Hexagonal Fe6SiSn2 from first principles

This crystal was derived from Fe6SiGe2 (P-62m) by replacing Ge by Sn.

How was it computed?
Structure relaxed by PBEsol in the program VASP. Relaxed separately: the machine-learned potential PET-OMat-S and SCAN (GPAW).

Computing times, on virtual CPUs of a shared Intel Xeon server
Method | k-points | One run
PBEsol (VASP) | 6×6×10 | not given
SCAN (GPAW) | 6×6×10 | 4.5 min on 8 CPUs
TASK (VASP) | 6×6×10 | not given
PET-OMat-S | n/a | under 1 s on 1 CPU
PBEsol+DMFT (w2dynamics) | 14×8×8 | not given
One run is the wall time to compute the 9-atom cell from scratch, at fixed geometry with those k-points, plus any analysis of its bands, orbitals and charges, which differs between methods. DMFT's k-points and times are for primitive cells, which can have fewer atoms, and one run covers its bands and all the iterations of its loop.

The anisotropy is the energy with the spins across an axis, as a mean over such directions, less that with them along it. Here that axis is the crystal's main axis of symmetry. It is the spin-orbit part alone, with no dipolar or shape energy, for a perfectly ordered crystal at 0 K, from the magnetic force theorem on a finer k-mesh than the one listed (in the first method, 11×11×21). In tests on 17 metals, PBEsol gave the measured sign for 16, but came within a factor of two for only 10. The spins were started parallel, and another order may lie lower.

Where are the atoms?
The crystal is hexagonal (P-62m). Its primitive cell in fractional coordinates:
a, b, c = 6.743, 6.743, 3.069 Å; α, β, γ = 90°, 90°, 120°
Si 0 0 0.5
Fe 0.2492 0 0
Fe 0.7508 0.7508 0
Fe 0 0.2492 0
Fe 0.6422 0 0.5
Fe 0.3578 0.3578 0.5
Fe 0 0.6422 0.5
Sn 0.3333 0.6667 0
Sn 0.6667 0.3333 0

What does the calculation predict?
Property | PBEsol | PET-OMat-S | SCAN
Formation energy (eV/atom) | −0.014 | 0.031 | 0.048
Spin moment per atom (μB) | 1.38 | n/a | 1.48
Volume per atom (Å³) | 13.43 | 14.15 | 13.78
Magnetocrystalline anisotropy (positive for an easy axis), in meV/atom | −0.087 | n/a | n/a

It has no band gap in PBEsol, and the states at the Fermi level are mainly Fe d. Dynamical mean-field theory (PBEsol+DMFT in w2dynamics; U = 6.6 eV and J = 0.82 eV on Fe d) describes the paramagnet at 600 K. Such results depend on U and J. The paramagnet is a metal whose quasiparticles are damped, so its mass enhancement is rough. It has a mass enhancement of 4.2 and unscreened d moments of up to 1.9 μB.

What is known of its stability?
At 0 K, PET-OMat-S finds no imaginary vibration in a supercell of 18 atoms.